Relaxed structures: Ti2SSeTe2

Biaxial strain was applied to Ti2SSeTe2 in the (0001) plane. Positive strain is tensile. The atoms and the rest of the lattice relaxed, so that the only stress is the imposed one.

Ti2SSeTe2 (P3m1), relaxed in r2SCAN+rVV10 (our DFT code):
{"group": "P3m1", "cell": {"a": 3.616, "c": 12.854}, "sites": [["S", "1a", 0, 0, 0.2375], ["Se", "1b", "1/3", "2/3", 0.7443], ["Te", "1c", "2/3", "1/3", 0.4908], ["Te", "1c", "2/3", "1/3", 0.9995], ["Ti", "1a", 0, 0, 0.6338], ["Ti", "1b", "1/3", "2/3", 0.1441]]}

Ti2SSeTe2 (P3m1), relaxed in LDA (VASP):
{"group": "P3m1", "cell": {"a": 3.509, "c": 12.456}, "sites": [["S", "1a", 0, 0, 0.243], ["Se", "1b", "1/3", "2/3", 0.7503], ["Te", "1c", "2/3", "1/3", 0.4851], ["Te", "1c", "2/3", "1/3", 0.9933], ["Ti", "1a", 0, 0, 0.6342], ["Ti", "1b", "1/3", "2/3", 0.1441]]}

Ti2SSeTe2 (P3m1), relaxed in vdW-DF-C09 (SIESTA):
{"group": "P3m1", "cell": {"a": 3.587, "c": 12.616}, "sites": [["S", "1a", 0, 0, 0.2425], ["Se", "1b", "1/3", "2/3", 0.7489], ["Te", "1c", "2/3", "1/3", 0.4849], ["Te", "1c", "2/3", "1/3", 0.9953], ["Ti", "1a", 0, 0, 0.6332], ["Ti", "1b", "1/3", "2/3", 0.1452]]}

Ti2SSeTe2 (P3m1), -1.2% biaxial strain in the (0001) plane, relaxed in r2SCAN+rVV10 (our DFT code):
{"group": "P3m1", "cell": {"a": 3.573, "c": 12.936}, "sites": [["S", "1a", 0, 0, 0.2386], ["Se", "1b", "1/3", "2/3", 0.745], ["Te", "1c", "2/3", "1/3", 0.4901], ["Te", "1c", "2/3", "1/3", 0.999], ["Ti", "1a", 0, 0, 0.6334], ["Ti", "1b", "1/3", "2/3", 0.1439]]}

Ti2SSeTe2 (P3m1), -1.2% biaxial strain in the (0001) plane, relaxed in rVV10 (our DFT code):
{"group": "P3m1", "cell": {"a": 3.61, "c": 12.959}, "sites": [["S", "1a", 0, 0, 0.2399], ["Se", "1b", "1/3", "2/3", 0.7467], ["Te", "1c", "2/3", "1/3", 0.4877], ["Te", "1c", "2/3", "1/3", 0.9972], ["Ti", "1a", 0, 0, 0.6335], ["Ti", "1b", "1/3", "2/3", 0.145]]}

Ti2SSeTe2 (P3m1), -1.2% biaxial strain in the (0001) plane, relaxed in LDA (VASP):
{"group": "P3m1", "cell": {"a": 3.467, "c": 12.539}, "sites": [["S", "1a", 0, 0, 0.2444], ["Se", "1b", "1/3", "2/3", 0.7509], ["Te", "1c", "2/3", "1/3", 0.4842], ["Te", "1c", "2/3", "1/3", 0.9929], ["Ti", "1a", 0, 0, 0.6338], ["Ti", "1b", "1/3", "2/3", 0.1438]]}

Ti2SSeTe2 (P3m1), -2.4% biaxial strain in the (0001) plane, relaxed in r2SCAN+rVV10 (our DFT code):
{"group": "P3m1", "cell": {"a": 3.53, "c": 13.019}, "sites": [["S", "1a", 0, 0, 0.2399], ["Se", "1b", "1/3", "2/3", 0.7455], ["Te", "1c", "2/3", "1/3", 0.4894], ["Te", "1c", "2/3", "1/3", 0.9985], ["Ti", "1a", 0, 0, 0.6331], ["Ti", "1b", "1/3", "2/3", 0.1437]]}

Ti2SSeTe2 (P3m1), -2.4% biaxial strain in the (0001) plane, relaxed in rVV10 (our DFT code):
{"group": "P3m1", "cell": {"a": 3.566, "c": 13.054}, "sites": [["S", "1a", 0, 0, 0.2412], ["Se", "1b", "1/3", "2/3", 0.7471], ["Te", "1c", "2/3", "1/3", 0.4871], ["Te", "1c", "2/3", "1/3", 0.9968], ["Ti", "1a", 0, 0, 0.6331], ["Ti", "1b", "1/3", "2/3", 0.1447]]}

Ti2SSeTe2 (P3m1), -2.4% biaxial strain in the (0001) plane, relaxed in LDA (VASP):
{"group": "P3m1", "cell": {"a": 3.425, "c": 12.621}, "sites": [["S", "1a", 0, 0, 0.2457], ["Se", "1b", "1/3", "2/3", 0.7516], ["Te", "1c", "2/3", "1/3", 0.4833], ["Te", "1c", "2/3", "1/3", 0.9925], ["Ti", "1a", 0, 0, 0.6334], ["Ti", "1b", "1/3", "2/3", 0.1436]]}

Ti2SSeTe2 (P3m1), -3.6% biaxial strain in the (0001) plane, relaxed in r2SCAN+rVV10 (our DFT code):
{"group": "P3m1", "cell": {"a": 3.486, "c": 13.105}, "sites": [["S", "1a", 0, 0, 0.2411], ["Se", "1b", "1/3", "2/3", 0.746], ["Te", "1c", "2/3", "1/3", 0.4887], ["Te", "1c", "2/3", "1/3", 0.9979], ["Ti", "1a", 0, 0, 0.6327], ["Ti", "1b", "1/3", "2/3", 0.1434]]}

Ti2SSeTe2 (P3m1), -3.6% biaxial strain in the (0001) plane, relaxed in rVV10 (our DFT code):
{"group": "P3m1", "cell": {"a": 3.522, "c": 13.15}, "sites": [["S", "1a", 0, 0, 0.2424], ["Se", "1b", "1/3", "2/3", 0.7476], ["Te", "1c", "2/3", "1/3", 0.4864], ["Te", "1c", "2/3", "1/3", 0.9965], ["Ti", "1a", 0, 0, 0.6328], ["Ti", "1b", "1/3", "2/3", 0.1444]]}

Ti2SSeTe2 (P3m1), -3.6% biaxial strain in the (0001) plane, relaxed in LDA (VASP):
{"group": "P3m1", "cell": {"a": 3.383, "c": 12.709}, "sites": [["S", "1a", 0, 0, 0.2469], ["Se", "1b", "1/3", "2/3", 0.7521], ["Te", "1c", "2/3", "1/3", 0.4824], ["Te", "1c", "2/3", "1/3", 0.9921], ["Ti", "1a", 0, 0, 0.633], ["Ti", "1b", "1/3", "2/3", 0.1434]]}

Ti2SSeTe2 (P3m1), -3.6% biaxial strain in the (0001) plane, relaxed in vdW-DF-C09 (SIESTA):
{"group": "P3m1", "cell": {"a": 3.458, "c": 12.866}, "sites": [["S", "1a", 0, 0, 0.2466], ["Se", "1b", "1/3", "2/3", 0.7502], ["Te", "1c", "2/3", "1/3", 0.4823], ["Te", "1c", "2/3", "1/3", 0.9943], ["Ti", "1a", 0, 0, 0.6317], ["Ti", "1b", "1/3", "2/3", 0.1449]]}

Ti2SSeTe2 (P3m1), -3.6% biaxial strain in the (0001) plane, other dimensions held, relaxed in r2SCAN+rVV10 (our DFT code):
{"group": "P3m1", "cell": {"a": 3.486, "c": 12.857}, "sites": [["S", "1a", 0, 0, 0.2429], ["Se", "1b", "1/3", "2/3", 0.7481], ["Te", "1c", "2/3", "1/3", 0.4866], ["Te", "1c", "2/3", "1/3", 0.9958], ["Ti", "1a", 0, 0, 0.6329], ["Ti", "1b", "1/3", "2/3", 0.1436]]}

Ti2SSeTe2 (P3m1), -3.6% biaxial strain in the (0001) plane, other dimensions held, relaxed in rVV10 (our DFT code):
{"group": "P3m1", "cell": {"a": 3.522, "c": 12.867}, "sites": [["S", "1a", 0, 0, 0.2443], ["Se", "1b", "1/3", "2/3", 0.7499], ["Te", "1c", "2/3", "1/3", 0.4841], ["Te", "1c", "2/3", "1/3", 0.9941], ["Ti", "1a", 0, 0, 0.633], ["Ti", "1b", "1/3", "2/3", 0.1446]]}

Ti2SSeTe2 (P3m1), -3.6% biaxial strain in the (0001) plane, other dimensions held, relaxed in LDA (VASP):
{"group": "P3m1", "cell": {"a": 3.383, "c": 12.457}, "sites": [["S", "1a", 0, 0, 0.2489], ["Se", "1b", "1/3", "2/3", 0.7542], ["Te", "1c", "2/3", "1/3", 0.4802], ["Te", "1c", "2/3", "1/3", 0.99], ["Ti", "1a", 0, 0, 0.6332], ["Ti", "1b", "1/3", "2/3", 0.1436]]}
